Ru2Ge3 (P-3m1)

Ru2Ge3 was modelled from Ni2Ge3 (P-3m1; itself made from Ni2In3 by substitution) by replacing Ni by Ru.

Structure relaxed by PBE in the program VASP.

Computing times, on virtual CPUs of a shared server
Method | k-points | One run
PBE (VASP) | 12×12×7 | not given
r2SCAN (GPAW) | 12×12×7 | 2.6 min on 6 CPUs
One run is the wall time to compute the 5-atom cell from scratch, at fixed geometry with those k-points, plus any analysis of its bands, orbitals and charges, which differs between methods.

The plasma energy is the unscreened one, from the bands' slopes on the Fermi surface, which was sampled on a fine grid of its own, and not on the k-mesh. It is not the plasmon's energy, which is shifted by transitions between bands. Among metals that have been measured, Drude fits to optical data mostly come within 10% of such values for simple and noble metals. They are up to about 40% lower for transition metals and their compounds, and lower still for strongly correlated ones. The mean over directions is a root mean square, and can be far from the value in any one direction: here the values in the basal plane and along c differ by a factor of up to 1.9. The product ρλ of resistivity and mean free path follows from the Fermi surface alone, which was sampled on a fine grid of its own, and not on the k-mesh. It assumes one mean free path λ for all electrons, and gives neither ρ nor λ by itself. The smaller it is, the less resistivity a thin film's or wire's surfaces add. As a guide to real films it is rough: among metals that have been measured, fits to resistivity against thickness match it for some, and are larger for most, at times tenfold. The mean over directions is a harmonic one, and can be far from the value in any one direction: here the values in the basal plane and along c differ by a factor of up to 3.0.

Property | PBE
Formation energy (eV/atom) | −0.085
Volume per atom (Å³) | 16.09
Drude plasma energy (mean over directions), in eV | 4.20
Resistivity times mean free path, ρλ (mean over directions), in 10⁻¹⁶ Ω m² | 13.69

It has no band gap in PBE, and the states at the Fermi level are mainly Ru d. The machine-learned potential PET-OMat-S has no result, as it relaxes the crystal to another structure.

Trigonal, P-3m1 (No. 164), with a = 4.074 Å, c = 5.599 Å
Ru 2d (1/3, 2/3, 0.170)
Ge 2d (2/3, 1/3, 0.369), 1a (0, 0, 0)